Relaxed structures: CdHgS2

Superlattices of CdHgS2 and ZnHgS2 were built with (001) interfaces. Each has n planes of Cd and then n of Zn, and n was varied. Indices refer to the conventional cell of the ordered crystal (Pmn21). On the hexagonal axes of the simpler crystal in which Cd and Hg aren't told apart, (001) is of the type {0001}. Each stands free: its atoms and lattice relaxed, so the two kinds of layer share one in-plane lattice. The two pure crystals are given unstrained, in the same structure.

ZnCdHg2S4 (Pm), 2 + 2 superlattice, relaxed in PBEsol (VASP):
{"group": "Pm", "cell": {"a": 7.033, "b": 4.044, "c": 13.286, "beta": 90.2}, "sites": [["Cd", "1a", 0.079, 0, 0.506], ["Cd", "1b", 0.9219, 0.5, 0.2393], ["Hg", "1a", 0.4068, 0, 0.2475], ["Hg", "1a", 0.4089, 0, 0.7534], ["Hg", "1b", 0.5869, 0.5, 0.9999], ["Hg", "1b", 0.5957, 0.5, 0.4997], ["S", "1a", 0.0644, 0, 0.8152], ["S", "1a", 0.074, 0, 0.3164], ["S", "1a", 0.3926, 0, 0.0552], ["S", "1a", 0.4176, 0, 0.5625], ["S", "1b", 0.5896, 0.5, 0.3087], ["S", "1b", 0.6025, 0.5, 0.8089], ["S", "1b", 0.9226, 0.5, 0.5809], ["S", "1b", 0.9388, 0.5, 0.0499], ["Zn", "1a", 0.0807, 0, 0.9918], ["Zn", "1b", 0.9183, 0.5, 0.7568]]}

ZnCdHg2S4 (Pm), 3 + 3 superlattice, relaxed in PBEsol (VASP):
{"group": "Pm", "cell": {"a": 7.04, "b": 4.044, "c": 19.92, "beta": 90.01}, "sites": [["Cd", "1a", 0.0814, 0, 0.6673], ["Cd", "1b", 0.9187, 0.5, 0.4946], ["Cd", "1b", 0.9194, 0.5, 0.8418], ["Hg", "1a", 0.4054, 0, 0.1647], ["Hg", "1a", 0.4063, 0, 0.4946], ["Hg", "1a", 0.4098, 0, 0.8408], ["Hg", "1b", 0.5843, 0.5, 0.6686], ["Hg", "1b", 0.5916, 0.5, 0.0048], ["Hg", "1b", 0.598, 0.5, 0.3257], ["S", "1a", 0.0612, 0, 0.1254], ["S", "1a", 0.0757, 0, 0.4441], ["S", "1a", 0.0775, 0, 0.7934], ["S", "1a", 0.3945, 0, 0.9683], ["S", "1a", 0.3992, 0, 0.292], ["S", "1a", 0.4128, 0, 0.6223], ["S", "1b", 0.5843, 0.5, 0.4534], ["S", "1b", 0.5861, 0.5, 0.7963], ["S", "1b", 0.6064, 0.5, 0.1324], ["S", "1b", 0.9182, 0.5, 0.6209], ["S", "1b", 0.9392, 0.5, 0.9686], ["S", "1b", 0.9426, 0.5, 0.2857], ["Zn", "1a", 0.0795, 0, 0.0077], ["Zn", "1a", 0.0845, 0, 0.327], ["Zn", "1b", 0.9233, 0.5, 0.1677]]}
